Relaxed structures from a DFT study of Cl on O's site in TeO2 (P41212)

They can include metastable forms and reference structures, such as a clean host or a free molecule. Learned potentials proposed many of the starting structures, and made any amorphous part.

A periodic cell (ClO31Te16, charge +1), relaxed in r2SCAN:
48
Lattice="-9.6885 0 0 0 -9.6885 0 -4.8443 -4.8443 7.7035" pbc="T T T"
Te -4.706 -9.557 0.011
Te -9.493 -4.713 0.014
Te -4.695 -4.706 0.013
O -8.028 -1.202 0.439
O -3.074 -5.982 0.527
O -3.053 -1.131 0.524
O -7.778 -5.849 0.588
O -4.192 -8.389 1.402
O -9.068 -3.553 1.435
O -4.148 -3.553 1.378
Cl -9.235 -8.347 1.512
Te -7.456 -2.281 1.881
Te -2.557 -2.283 1.942
Te -2.586 -7.098 1.965
Te -7.105 -6.849 2.042
O -6.165 -10.347 2.426
O -5.934 -5.332 2.431
O -11.019 -10.428 2.539
O -10.899 -5.566 2.462
O -8.549 -11.477 3.348
O -3.755 -11.494 3.332
O -3.695 -6.518 3.387
O -8.307 -6.399 3.42
Te -5 -9.871 3.827
Te -9.862 -9.904 3.916
Te -9.815 -4.954 3.879
Te -4.842 -4.813 3.91
O -6.564 -8.468 4.343
O -6.567 -3.648 4.269
O -11.439 -8.574 4.366
O -11.477 -3.707 4.383
O -10.298 -6.161 5.239
O -10.39 -11.034 5.345
O -5.56 -10.947 5.271
O -5.471 -5.927 5.343
Te -7.16 -12.276 5.705
Te -11.979 -12.27 5.806
Te -7.207 -7.509 5.811
Te -11.927 -7.42 5.77
O -13.318 -4.303 6.159
O -8.496 -4.161 6.24
O -8.4 -9.067 6.258
O -13.238 -8.992 6.302
O -6.037 -13.007 7.03
O -10.933 -12.874 7.241
O -10.789 -7.966 7.17
O -5.993 -7.992 7.173
Te -4.905 -5.024 7.316

A periodic cell (ClO31Te16, charge -1), relaxed in r2SCAN:
48
Lattice="-9.6885 0 0 0 -9.6885 0 -4.8443 -4.8443 7.7035" pbc="T T T"
Te -4.72 -9.555 0.01
Te -4.831 -4.58 0.022
O -7.821 -5.748 0.625
O -3.193 -5.73 0.559
O -3.059 -1.022 0.586
O -7.733 -0.875 0.869
O -8.993 -3.281 1.083
O -4.221 -8.275 1.312
O -4.343 -3.328 1.321
Cl -9.25 -8.239 1.554
Te -2.567 -7.053 1.75
Te -2.56 -2.254 1.918
Te -7.222 -6.897 2.022
Te -7.264 -2.338 1.987
O -10.746 -5.491 2.328
O -10.824 -10.616 2.419
O -5.976 -5.333 2.414
O -5.966 -10.522 2.53
O -3.615 -6.456 3.253
O -8.444 -11.659 3.382
O -3.574 -11.391 3.434
O -8.226 -6.336 3.523
Te -9.848 -10.016 3.914
Te -4.937 -9.855 3.942
Te -9.819 -4.922 3.867
Te -4.85 -4.892 3.912
O -11.356 -8.773 4.279
O -6.703 -8.616 4.317
O -11.51 -3.748 4.27
O -6.512 -3.731 4.541
O -5.491 -6.219 5.105
O -10.364 -6.132 5.193
O -10.452 -11.17 5.311
O -5.499 -10.955 5.343
Te -12.07 -7.496 5.598
Te -7.248 -7.459 5.693
Te -12.075 -12.415 5.755
Te -7.222 -12.212 5.809
O -13.322 -4.469 6.039
O -13.319 -9.115 6.132
O -8.614 -8.908 6.231
O -8.558 -4.144 6.234
O -6.105 -8.081 7.067
O -11.053 -7.892 7.146
O -11.031 -12.968 7.211
Te -14.049 -5.858 7.243
O -6.361 -12.553 7.391
Te -14.354 -9.562 7.683

A periodic cell (ClO31Te16, charge -1), relaxed in r2SCAN:
48
Lattice="-9.6885 0 0 0 -9.6885 0 -4.8443 -4.8443 7.7035" pbc="T T T"
Te -4.681 -9.55 0.024
Te -9.442 -4.752 0.033
O -7.852 -5.922 0.442
O -7.984 -1.241 0.43
O -3.115 -5.993 0.55
O -2.958 -1.055 0.507
O -4.016 -3.41 1.16
O -4.139 -8.415 1.42
O -8.958 -3.597 1.449
Cl -9.009 -8.304 1.702
O -5.929 -4.851 1.803
Te -2.511 -7.118 1.928
Te -7.383 -2.271 1.89
Te -2.52 -2.273 1.902
Te -6.906 -6.532 2.074
O -6.147 -10.267 2.424
O -10.896 -5.52 2.444
O -10.983 -10.378 2.536
O -3.756 -11.461 3.244
O -8.506 -11.456 3.317
O -8.249 -6.114 3.34
O -3.619 -6.67 3.374
Te -4.955 -9.851 3.824
Te -9.832 -9.908 3.934
Te -5.097 -5.113 3.904
Te -9.834 -4.871 3.869
O -6.707 -3.741 4.312
O -11.421 -8.6 4.418
O -6.432 -8.421 4.424
O -11.559 -3.783 4.445
O -5.531 -11.007 5.203
O -10.251 -6.171 5.178
O -10.364 -11.119 5.274
Te -7.153 -12.285 5.726
Te -11.938 -7.374 5.741
O -5.286 -5.989 5.771
Te -12.013 -12.322 5.858
Te -7.13 -7.468 5.882
O -8.402 -8.957 6.18
O -13.317 -8.887 6.277
O -8.486 -4.15 6.256
O -13.243 -4.2 6.382
O -6.026 -12.951 7.081
O -10.842 -7.91 7.178
O -10.861 -12.853 7.254
O -6.094 -8.055 7.343
Te -4.848 -4.977 7.472
Te -9.563 -9.499 7.669

A periodic cell (ClO63Te32, charge +1), relaxed in r2SCAN:
96
Lattice="0 9.6885 -7.7035 9.6885 0 -7.7035 -9.6885 0 -7.7035" pbc="T T T"
O -1.325 8.981 -20.572
O 1.127 7.926 -19.802
Te -0.142 9.485 -19.199
O -1.743 5.999 -18.736
O 4.134 8.422 -17.885
O -0.648 8.364 -17.765
Te 2.554 7.139 -17.352
Te -2.262 7.104 -17.301
O -3.589 5.486 -16.845
O 1.256 5.549 -16.818
O 3.702 6.615 -15.951
O -1.188 6.512 -15.871
O -5.943 6.588 -15.909
Te -4.691 4.957 -15.401
Te 0.2 5.013 -15.357
Te 4.969 5.022 -15.387
O -7.98 8.446 -14.999
O -3.047 3.697 -14.911
O -3.09 8.537 -14.884
O 1.76 8.585 -14.877
O 6.644 8.583 -14.894
O 1.953 3.889 -14.828
O -4.156 6.083 -13.99
O 0.654 6.193 -13.965
O 5.518 6.196 -14.047
Cl 0.505 1.353 -13.942
Te -2.582 2.572 -13.473
Te -7.443 7.399 -13.532
Te -2.575 7.393 -13.48
Te 7.14 7.438 -13.468
Te 2.295 7.468 -13.459
Te 2.601 2.882 -13.377
O -6.137 4.18 -12.981
O 3.765 4.398 -12.963
O -6.16 9.034 -13.01
O -1.234 8.968 -12.965
O 3.583 9.052 -12.959
O -1.202 4.138 -12.94
O -3.708 3.124 -12.074
O 6.02 3.139 -12.05
O -3.718 7.941 -12.082
O 5.961 7.918 -12.068
O 1.39 3.337 -12.004
O 1.182 8.013 -12.024
Te -5.031 4.724 -11.565
Te -5.017 9.543 -11.6
Te -0.107 9.631 -11.634
Te 4.743 9.555 -11.559
Te 9.544 4.696 -11.545
Te -0.124 4.763 -11.532
Te 4.851 4.821 -11.421
O -6.533 1.211 -11.075
O 3.099 1.202 -11.057
O -6.622 5.996 -11.059
O -1.766 6.055 -11.051
O -1.728 1.15 -11.014
O 3.206 6.045 -11.026
O 8.982 3.549 -10.162
O -5.563 3.606 -10.128
O -0.627 3.594 -10.148
O 4.206 3.622 -10.147
O 4.194 8.475 -10.111
O -0.647 8.605 -10.08
Te 7.367 2.246 -9.738
Te -7.092 2.294 -9.647
Te -2.259 2.291 -9.622
Te 2.567 2.296 -9.621
Te -2.395 7.062 -9.6
Te 2.626 7.147 -9.607
O 6.071 0.646 -9.197
O -3.556 0.713 -9.097
O 1.281 0.711 -9.103
O -3.583 5.509 -9.145
O 1.297 5.539 -9.107
O 8.53 1.525 -8.441
O -6.009 1.745 -8.215
O -1.133 1.781 -8.201
O 3.709 1.754 -8.223
O -1.171 6.605 -8.248
Te -0.021 9.528 -8.165
Te -4.691 0.16 -7.696
Te 0.145 0.166 -7.696
Te 4.99 0.155 -7.73
Te 0.163 4.971 -7.718
O -3.115 3.742 -7.179
O 1.736 3.679 -7.197
O -4.185 1.302 -6.283
O 0.653 1.283 -6.266
O 5.52 1.294 -6.322
O 0.657 6.09 -6.289
Te -2.559 2.601 -5.783
Te 2.282 2.567 -5.773
O -1.256 4.176 -5.272
O 1.167 3.096 -4.35
O -1.81 1.184 -3.501
O 1.3 0.537 -1.562

A periodic cell (ClO63Te32, charge -1), relaxed in r2SCAN:
96
Lattice="0 9.6885 -7.7035 9.6885 0 -7.7035 -9.6885 0 -7.7035" pbc="T T T"
O -1.343 8.993 -20.51
O 1.109 7.899 -19.785
Te -0.147 9.498 -19.163
O -1.713 5.987 -18.677
O 4.132 8.401 -17.863
O -0.683 8.392 -17.739
Te 2.495 7.15 -17.376
Te -2.295 7.086 -17.251
O 1.195 5.58 -16.849
O -3.499 5.463 -16.741
O 3.601 6.627 -15.947
O -1.194 6.627 -15.814
Te -4.661 4.927 -15.374
Te 0.21 4.96 -15.351
Te 4.868 5.053 -15.424
O -7.968 8.356 -14.998
O -3.017 3.645 -14.887
O 1.731 3.736 -14.937
O 1.693 8.558 -14.889
O 6.794 8.691 -14.89
O -3.123 8.543 -14.848
O 5.633 6.362 -14.348
O -4.129 6.089 -13.96
Cl 0.691 1.236 -13.866
O 0.72 6.125 -13.943
O 3.677 4.902 -13.705
Te -7.447 7.359 -13.499
Te -2.576 7.38 -13.464
Te 7.153 7.436 -13.508
Te 2.288 7.47 -13.469
Te -2.52 2.564 -13.432
Te 2.784 3.198 -13.331
O -6.133 4.169 -12.984
O -6.18 8.993 -12.969
O 3.558 9.116 -12.994
O -1.208 4.174 -12.945
O -1.239 8.986 -12.899
O 5.905 7.909 -12.174
O -3.665 3.136 -12.055
O 1.366 3.475 -12.085
O -3.727 7.923 -12.062
O 1.186 8.008 -12.025
O 6.031 2.946 -11.948
Te -5.023 4.724 -11.571
Te -5.017 9.523 -11.578
Te 4.725 9.521 -11.569
Te -0.079 9.633 -11.586
Te 9.53 4.706 -11.514
Te -0.114 4.812 -11.541
Te 4.552 4.492 -11.414
O -6.641 5.997 -11.057
O -1.749 6.138 -11.106
O -6.555 1.154 -11.031
O -1.722 1.193 -10.991
O 3.164 1.218 -10.971
O 3.007 5.896 -11.013
O -5.571 3.57 -10.193
O -0.662 3.642 -10.162
O 4.168 8.365 -10.191
O 9.03 3.534 -10.121
O -0.561 8.62 -10.026
Te 7.4 2.273 -9.688
O 4.282 3.555 -9.717
Te -7.103 2.27 -9.623
Te -2.275 2.324 -9.599
Te -2.429 7.039 -9.608
Te 2.582 7.076 -9.605
Te 2.612 2.274 -9.517
O -3.613 5.553 -9.298
O -8.344 0.559 -9.178
O 6.035 0.72 -9.154
O -3.534 0.7 -9.07
O 1.221 0.679 -9.105
O 1.255 5.508 -9.053
O 8.556 1.543 -8.365
O -5.95 1.777 -8.226
O -1.139 1.827 -8.189
O -1.211 6.526 -8.245
O 3.75 6.52 -8.24
O 3.593 1.6 -8.058
Te 0.004 9.556 -8.083
Te 5.054 0.119 -7.661
Te -4.707 0.158 -7.693
Te 0.109 0.153 -7.687
Te 0.112 4.937 -7.681
O 1.736 3.652 -7.184
O -3.216 3.714 -7.057
O 0.657 1.272 -6.268
O 5.554 1.283 -6.263
O -4.21 1.246 -6.246
O 0.622 6.048 -6.248
Te 2.277 2.542 -5.752
Te -2.576 2.55 -5.734
O -1.3 4.149 -5.204
O 1.159 3.092 -4.344
O -1.755 1.165 -3.405

A periodic cell (ClO63Te32, atomic moments summing to 0.7 μB), relaxed in r2SCAN:
96
Lattice="0 9.6885 -7.7035 9.6885 0 -7.7035 -9.6885 0 -7.7035" pbc="T T T"
O -1.294 8.974 -20.556
O 1.153 7.891 -19.766
Te 4.691 9.547 -19.263
Te -0.132 9.479 -19.176
O -1.728 5.956 -18.715
O 4.159 8.407 -17.863
O -0.647 8.338 -17.758
Te -2.256 7.084 -17.296
Te 2.549 7.131 -17.331
O -3.583 5.473 -16.803
O 1.24 5.551 -16.822
O -1.192 6.502 -15.858
O -5.955 6.565 -15.883
O 3.674 6.599 -15.921
Te -4.679 4.942 -15.364
Te 4.968 4.985 -15.383
Te 0.209 4.985 -15.349
O -3.042 3.694 -14.867
O -7.849 8.524 -14.89
O -3.12 8.47 -14.944
O 1.773 8.57 -14.889
O 6.655 8.602 -14.873
O 1.967 3.948 -14.795
O 5.563 6.185 -14.069
O -4.156 6.076 -13.956
O 0.63 6.198 -13.973
Cl 0.504 1.567 -13.752
Te -7.389 7.37 -13.461
Te -2.559 7.391 -13.507
Te 2.29 7.429 -13.479
Te 7.142 7.422 -13.482
Te -2.575 2.544 -13.447
Te 2.56 2.917 -13.319
O -1.23 9.021 -13.155
O 3.804 4.434 -12.97
O -6.131 8.977 -12.954
O 3.603 9.005 -12.954
O -6.124 4.148 -12.944
O -1.166 4.097 -12.937
O 6.01 3.134 -12.064
O 5.986 7.891 -12.061
O -3.653 7.99 -12.091
O 1.178 7.982 -12.066
O -3.685 3.083 -12.029
O 1.505 3.528 -11.874
Te -0.196 9.545 -11.671
Te -5.032 4.675 -11.5
Te -0.172 4.794 -11.502
Te 4.74 9.527 -11.549
Te 4.871 4.802 -11.429
O -6.536 1.163 -11.069
O -1.93 5.904 -11.095
O -1.707 1.132 -10.98
O 3.087 1.188 -11.043
O -6.613 5.998 -11.043
O 3.224 6.047 -11.018
O -0.864 8.353 -10.385
O 9.017 3.514 -10.149
O -5.62 3.561 -10.103
O -0.626 3.579 -10.13
O 4.221 3.603 -10.147
O 4.211 8.446 -10.093
Te 7.406 2.176 -9.696
Te -2.41 7.052 -9.684
Te -7.169 2.175 -9.615
Te -2.26 2.292 -9.606
Te 2.577 2.303 -9.612
Te 2.633 7.123 -9.6
O 6.051 0.617 -9.195
O -3.65 5.45 -9.161
O -3.579 0.714 -9.091
O 1.282 0.72 -9.098
O 1.313 5.499 -9.119
O 8.568 1.413 -8.463
O -1.203 6.517 -8.339
O -6.042 1.702 -8.185
O 3.718 1.741 -8.219
O -1.147 1.773 -8.178
Te 0.125 9.353 -8.035
Te -4.706 0.139 -7.693
Te 4.991 0.137 -7.711
Te 0.152 0.156 -7.693
Te 0.166 4.972 -7.722
O -3.113 3.706 -7.179
O 1.747 3.7 -7.149
O 0.647 6.174 -6.356
O -4.166 1.247 -6.268
O 0.67 1.275 -6.268
O 5.508 1.296 -6.314
Te -2.553 2.576 -5.772
Te 2.294 2.551 -5.755
O -1.24 4.15 -5.265
O 1.176 3.056 -4.325
Te -0.134 4.664 -3.826
O -1.854 1.15 -3.527
O 1.344 0.415 -1.577

A periodic cell (ClO31Te16, charge -1), relaxed in r2SCAN:
48
Lattice="-9.6885 0 0 0 -9.6885 0 -4.8443 -4.8443 7.7035" pbc="T T T"
Te -4.62 -0.009 0.002
Te -4.485 -4.785 0.1
O -7.614 -5.824 0.366
O -7.979 -1.28 0.428
O -2.85 -6.07 0.55
O -3.252 -1.373 0.604
O -4.088 -8.468 1.336
Te -6.307 -6.704 1.343
Cl -8.89 -8.302 1.43
O -9.115 -3.568 1.37
O -4.295 -3.846 1.712
Te -7.505 -2.367 1.891
Te -2.468 -7.177 2.062
Te -2.511 -2.359 2.081
O -6.133 -10.425 2.446
O -11.122 -10.485 2.508
O -10.838 -5.748 2.646
O -6.319 -5.346 2.806
O -3.81 -6.527 3.213
O -8.597 -11.472 3.332
O -3.737 -11.615 3.445
Te -4.984 -9.835 3.803
O -8.505 -6.839 3.849
Te -9.8 -9.835 3.861
Te -4.878 -4.766 3.898
Te -9.587 -5.263 4.006
O -6.142 -8.196 4.119
O -11.33 -3.573 4.308
O -6.507 -3.475 4.322
O -11.415 -8.424 4.393
O -10.374 -10.874 5.332
O -5.649 -10.778 5.322
O -8.286 -9.239 5.353
O -5.435 -5.793 5.436
Te -7.328 -7.616 5.455
O -10.403 -6.01 5.54
Te -11.947 -12.206 5.701
Te -7.14 -12.208 5.791
Te -11.987 -7.456 5.904
O -13.377 -8.949 6.209
O -13.169 -4.262 6.199
O -8.303 -4.299 6.31
O -5.915 -12.879 7.057
O -10.796 -12.79 7.115
O -6.194 -8.328 7.11
O -10.894 -8.159 7.271
Te -4.822 -4.923 7.317
Te -14.482 -9.548 7.632

A periodic cell (ClO31Te16, charge +1), relaxed in HSE06:
48
Lattice="-9.6885 0 0 0 -9.6885 0 -4.8443 -4.8443 7.7035" pbc="T T T"
Te -4.683 -9.535 0.009
Te -9.476 -4.697 0.015
Te -4.684 -4.696 0.013
O -8.041 -1.203 0.444
O -3.085 -5.981 0.527
O -3.068 -1.133 0.527
O -7.793 -5.858 0.586
O -4.179 -8.386 1.402
O -9.054 -3.555 1.434
O -4.141 -3.557 1.371
Cl -9.248 -8.358 1.513
Te -7.475 -2.261 1.885
Te -2.577 -2.269 1.941
Te -2.6 -7.08 1.96
Te -7.133 -6.842 2.035
O -6.163 -10.357 2.428
O -5.938 -5.355 2.444
O -11.022 -10.438 2.539
O -10.895 -5.579 2.467
O -8.553 -11.464 3.345
O -3.755 -11.478 3.328
O -3.697 -6.503 3.377
O -8.313 -6.394 3.411
Te -5.018 -9.889 3.827
Te -9.88 -9.922 3.913
Te -9.829 -4.964 3.881
Te -4.839 -4.813 3.913
O -6.549 -8.463 4.348
O -6.559 -3.654 4.266
O -11.428 -8.572 4.372
O -11.462 -3.707 4.384
O -10.311 -6.16 5.236
O -10.4 -11.029 5.344
O -5.574 -10.949 5.268
O -5.47 -5.912 5.335
Te -7.144 -12.298 5.702
Te -11.951 -12.29 5.806
Te -7.19 -7.526 5.814
Te -11.916 -7.434 5.773
O -13.311 -4.286 6.177
O -8.492 -4.149 6.241
O -8.398 -9.052 6.265
O -13.238 -8.98 6.306
O -6.034 -13.018 7.026
O -10.924 -12.881 7.241
O -10.787 -7.977 7.167
O -5.99 -8.008 7.171
Te -4.89 -5.009 7.317

A periodic cell (ClO31Te16, net moment 1 μB), relaxed in HSE06:
48
Lattice="-9.6885 0 0 0 -9.6885 0 -4.8443 -4.8443 7.7035" pbc="T T T"
O -7.827 -5.923 0.423
O -8.024 -1.256 0.425
O -3.072 -6.003 0.497
O -3.022 -1.112 0.501
O -4.071 -3.502 1.243
O -4.159 -8.413 1.371
O -8.993 -3.621 1.424
Cl -9.146 -8.266 1.687
Te -2.565 -7.118 1.911
Te -7.082 -6.733 1.948
Te -7.449 -2.281 1.881
Te -2.572 -2.276 1.918
O -5.922 -5.138 2.062
O -6.198 -10.317 2.441
O -11.032 -10.41 2.535
O -10.88 -5.592 2.451
O -8.573 -11.487 3.302
O -3.79 -11.484 3.264
O -3.698 -6.595 3.303
O -8.157 -6.167 3.364
Te -5.007 -9.875 3.814
Te -5.022 -4.993 3.85
Te -9.887 -9.944 3.923
Te -9.843 -4.941 3.868
O -6.639 -3.699 4.276
O -11.453 -8.601 4.383
O -6.435 -8.389 4.409
O -11.522 -3.793 4.415
O -5.577 -10.965 5.23
O -10.258 -6.207 5.186
O -10.424 -11.096 5.302
Te -7.152 -12.302 5.707
Te -11.927 -7.423 5.749
Te -12.018 -12.355 5.824
O -5.395 -5.993 5.769
Te -7.137 -7.477 5.864
O -8.395 -9.02 6.196
O -8.502 -4.158 6.232
O -13.331 -8.901 6.272
O -13.299 -4.254 6.291
O -6.049 -13 7.042
O -10.914 -12.905 7.233
O -10.832 -7.993 7.154
O -6.092 -8.087 7.306
Te -4.892 -5.019 7.396
Te -9.528 -14.408 7.698
Te -14.346 -9.563 7.698
Te -9.505 -9.535 7.657

A periodic cell (ClO31Te16, charge -1), relaxed in HSE06:
48
Lattice="-9.6885 0 0 0 -9.6885 0 -4.8443 -4.8443 7.7035" pbc="T T T"
Te -4.667 -9.527 0.028
Te -9.436 -4.739 0.025
O -7.882 -5.944 0.438
O -8.002 -1.262 0.426
O -2.979 -1.06 0.507
O -3.133 -5.997 0.566
O -4.011 -3.421 1.164
O -4.129 -8.415 1.425
O -8.943 -3.614 1.443
Cl -8.998 -8.303 1.726
O -5.952 -4.866 1.779
Te -2.52 -7.103 1.94
Te -7.404 -2.269 1.887
Te -2.539 -2.26 1.901
Te -6.933 -6.516 2.053
O -6.153 -10.29 2.433
O -10.89 -5.528 2.445
O -10.991 -10.384 2.538
O -3.759 -11.454 3.238
O -8.525 -11.459 3.302
O -8.243 -6.077 3.32
O -3.604 -6.66 3.384
Te -4.971 -9.866 3.82
Te -9.846 -9.928 3.926
Te -5.12 -5.136 3.913
Te -9.846 -4.88 3.868
O -6.688 -3.739 4.324
O -11.413 -8.602 4.42
O -6.411 -8.422 4.434
O -11.549 -3.786 4.45
O -5.54 -11 5.202
O -10.253 -6.175 5.167
O -10.377 -11.118 5.267
Te -7.137 -12.295 5.73
Te -11.92 -7.391 5.74
O -5.28 -5.941 5.774
Te -11.994 -12.332 5.856
Te -7.135 -7.496 5.878
O -8.399 -8.944 6.185
O -13.309 -8.876 6.287
O -8.474 -4.133 6.272
O -13.22 -4.18 6.41
O -6.011 -12.953 7.072
O -10.843 -12.845 7.247
O -10.833 -7.926 7.169
O -6.084 -8.043 7.324
Te -4.833 -4.96 7.466
Te -9.56 -9.491 7.677

A periodic cell (ClO31Te16, net moment 1 μB), relaxed in HSE06:
48
Lattice="-9.6885 0 0 0 -9.6885 0 -4.8443 -4.8443 7.7035" pbc="T T T"
Te -4.737 -9.522 0.001
Te -9.46 -4.735 0.021
O -3.079 -5.967 0.53
O -8.021 -1.252 0.492
O -7.84 -5.923 0.587
O -3.116 -1.07 0.588
O -4.123 -3.542 1.341
O -4.261 -8.315 1.367
O -9.03 -3.607 1.455
Cl -9.343 -8.388 1.618
Te -7.451 -2.302 1.924
Te -2.558 -2.244 1.941
Te -2.608 -7.091 1.951
Te -7.131 -6.885 2.041
O -10.863 -5.609 2.445
O -5.949 -5.43 2.424
O -6.158 -10.367 2.453
O -11.068 -10.447 2.668
O -3.777 -11.523 3.326
O -8.543 -11.492 3.367
O -8.3 -6.452 3.44
O -3.648 -6.497 3.397
Te -4.994 -9.902 3.834
Te -9.796 -4.956 3.844
Te -4.806 -4.794 3.92
Te -9.846 -9.921 3.975
O -11.267 -3.506 4.174
O -6.564 -3.654 4.302
O -11.383 -8.523 4.412
O -6.499 -8.453 4.357
O -5.557 -10.938 5.279
O -10.376 -6.049 5.25
O -5.452 -5.9 5.329
O -10.327 -10.977 5.43
Te -12.026 -12.346 5.678
Te -7.159 -12.295 5.725
O -13.255 -4.217 5.673
Te -7.137 -7.498 5.816
Te -11.929 -7.402 5.795
O -13.211 -8.983 6.33
O -8.38 -9.008 6.261
O -8.501 -4.122 6.265
O -6.03 -12.98 7.046
O -11.041 -12.998 7.14
O -5.967 -8.023 7.171
O -10.775 -7.94 7.172
Te -4.91 -5.008 7.37
Te -9.525 -9.52 7.696

A periodic cell (ClO31Te16, charge +1), relaxed in DD-RSH-CAM:
48
Lattice="-9.6885 0 0 0 -9.6885 0 -4.8443 -4.8443 7.7035" pbc="T T T"
Te -4.667 -9.518 0.012
Te -9.455 -4.679 0.011
Te -4.66 -4.666 0.008
O -8.055 -1.183 0.477
O -3.1 -5.944 0.559
O -7.806 -5.835 0.613
O -3.081 -1.104 0.561
O -4.138 -3.53 1.346
O -4.17 -8.355 1.368
O -9.04 -3.539 1.406
Cl -9.266 -8.359 1.508
Te -7.494 -2.247 1.887
Te -2.605 -2.246 1.943
Te -2.626 -7.052 1.96
Te -7.144 -6.804 2.041
O -6.195 -10.369 2.46
O -10.915 -5.59 2.489
O -5.954 -5.356 2.46
O -11.046 -10.455 2.572
O -8.583 -11.456 3.312
O -3.784 -11.464 3.299
O -3.72 -6.481 3.348
O -8.336 -6.384 3.382
Te -5.041 -9.908 3.825
Te -9.897 -9.944 3.913
Te -9.852 -4.988 3.878
Te -4.867 -4.838 3.912
O -6.561 -3.675 4.281
O -11.413 -8.596 4.397
O -6.536 -8.482 4.373
O -11.45 -3.738 4.41
O -5.594 -10.976 5.234
O -10.32 -6.181 5.208
O -10.419 -11.059 5.31
O -5.456 -5.908 5.319
Te -7.123 -12.326 5.701
Te -11.938 -12.313 5.801
Te -11.887 -7.458 5.769
Te -7.16 -7.547 5.821
O -13.292 -4.287 6.211
O -13.205 -8.964 6.338
O -8.368 -9.033 6.294
O -8.466 -4.144 6.274
O -6.003 -13.038 6.99
O -10.756 -7.988 7.133
O -5.958 -8.025 7.143
O -10.895 -12.89 7.205
Te -4.863 -4.999 7.326

A periodic cell (ClO31Te16, net moment 1 μB), relaxed in DD-RSH-CAM:
48
Lattice="-9.6885 0 0 0 -9.6885 0 -4.8443 -4.8443 7.7035" pbc="T T T"
O -8.035 -1.274 0.423
O -3.087 -5.956 0.532
O -7.827 -5.896 0.452
O -3.045 -1.101 0.528
O -4.079 -3.486 1.232
O -4.137 -8.383 1.339
O -8.976 -3.623 1.411
Cl -9.147 -8.253 1.697
Te -2.586 -7.08 1.915
Te -7.478 -2.271 1.873
Te -2.604 -2.254 1.92
Te -7.107 -6.708 1.963
O -5.932 -5.148 2.093
O -6.237 -10.322 2.465
O -10.902 -5.593 2.468
O -11.08 -10.424 2.565
O -3.831 -11.476 3.231
O -8.616 -11.475 3.254
O -3.716 -6.561 3.282
O -8.18 -6.125 3.344
Te -5.038 -9.91 3.807
Te -5.042 -4.991 3.843
Te -9.917 -9.975 3.915
Te -9.865 -4.957 3.866
O -6.643 -3.724 4.279
O -11.437 -8.623 4.405
O -11.521 -3.834 4.446
O -6.414 -8.411 4.452
O -5.603 -10.999 5.191
O -10.26 -6.231 5.151
O -10.445 -11.137 5.259
Te -7.137 -12.341 5.697
Te -11.896 -7.442 5.743
Te -12.001 -12.386 5.826
O -5.371 -5.957 5.773
Te -7.126 -7.518 5.883
O -8.367 -9.004 6.24
O -13.295 -8.886 6.303
O -13.251 -4.237 6.347
O -8.468 -4.165 6.256
O -6.01 -13.02 6.989
O -10.794 -8.003 7.118
O -10.867 -12.897 7.199
O -6.054 -8.085 7.29
Te -4.874 -5.012 7.374
Te -9.51 -14.377 7.698
Te -14.311 -9.548 7.696
Te -9.491 -9.516 7.665

A periodic cell (ClO31Te16, charge -1), relaxed in DD-RSH-CAM:
48
Lattice="-9.6885 0 0 0 -9.6885 0 -4.8443 -4.8443 7.7035" pbc="T T T"
Te -4.643 -9.494 0.032
Te -9.419 -4.71 0.007
O -7.913 -5.942 0.432
O -8.015 -1.27 0.437
O -3.006 -1.046 0.532
O -3.175 -5.949 0.634
O -4.028 -3.401 1.153
O -4.118 -8.388 1.408
O -8.93 -3.615 1.42
Cl -9.023 -8.317 1.743
O -5.961 -4.868 1.73
Te -7.435 -2.26 1.885
Te -2.581 -2.237 1.897
Te -2.547 -7.065 1.962
Te -6.958 -6.48 2.01
O -6.191 -10.306 2.46
O -10.905 -5.538 2.462
O -11.038 -10.399 2.566
O -3.796 -11.447 3.212
O -8.573 -11.459 3.258
O -8.244 -6.007 3.258
O -3.603 -6.651 3.404
Te -5.006 -9.894 3.817
Te -9.873 -9.966 3.919
Te -5.134 -5.145 3.943
Te -9.861 -4.902 3.86
O -6.68 -3.756 4.34
O -11.392 -8.629 4.452
O -6.4 -8.466 4.474
O -11.546 -3.837 4.485
O -10.233 -6.212 5.123
O -10.401 -11.166 5.219
O -5.558 -11.028 5.175
Te -7.112 -12.323 5.73
Te -11.885 -7.407 5.737
O -5.243 -5.879 5.775
Te -11.973 -12.359 5.851
Te -7.129 -7.535 5.885
O -8.367 -8.928 6.237
O -13.275 -8.852 6.311
O -8.429 -4.128 6.307
O -13.162 -4.17 6.479
O -5.96 -12.97 7.025
O -10.805 -7.927 7.149
O -10.798 -12.838 7.209
O -6.041 -8.02 7.298
Te -4.81 -4.95 7.449
Te -9.568 -9.476 7.699

A periodic cell (ClO31Te16, net moment 1 μB), relaxed in DD-RSH-CAM:
48
Lattice="-9.6885 0 0 0 -9.6885 0 -4.8443 -4.8443 7.7035" pbc="T T T"
Te -4.719 -9.496 0.004
Te -9.432 -4.711 0.017
O -8.028 -1.244 0.527
O -7.851 -5.899 0.617
O -3.091 -5.925 0.56
O -3.123 -1.028 0.628
O -4.257 -8.279 1.333
O -4.117 -3.509 1.314
O -9.018 -3.593 1.431
Cl -9.368 -8.4 1.602
Te -2.641 -7.053 1.95
Te -7.468 -2.294 1.933
Te -2.583 -2.215 1.944
Te -7.154 -6.857 2.045
O -6.186 -10.385 2.486
O -10.883 -5.623 2.464
O -5.972 -5.44 2.463
O -11.089 -10.466 2.702
O -8.569 -11.489 3.343
O -3.799 -11.509 3.302
O -8.329 -6.453 3.411
O -3.672 -6.48 3.376
Te -5.013 -9.927 3.833
Te -9.824 -4.973 3.839
Te -4.83 -4.811 3.916
Te -9.863 -9.952 3.984
O -11.266 -3.544 4.195
O -6.563 -3.675 4.322
O -11.364 -8.542 4.427
O -6.487 -8.472 4.379
O -5.578 -10.965 5.249
O -10.386 -6.066 5.222
O -5.445 -5.903 5.304
O -10.333 -11 5.409
Te -12.02 -12.382 5.674
Te -7.144 -12.321 5.726
O -13.254 -4.21 5.679
Te -7.106 -7.516 5.819
Te -11.893 -7.429 5.788
O -8.349 -8.99 6.289
O -8.481 -4.119 6.29
O -13.173 -8.968 6.36
O -6.009 -13.001 7.014
O -11.016 -13.018 7.104
O -5.926 -8.033 7.138
O -10.739 -7.944 7.139
Te -4.87 -4.98 7.379
Te -9.499 -9.488 7.692
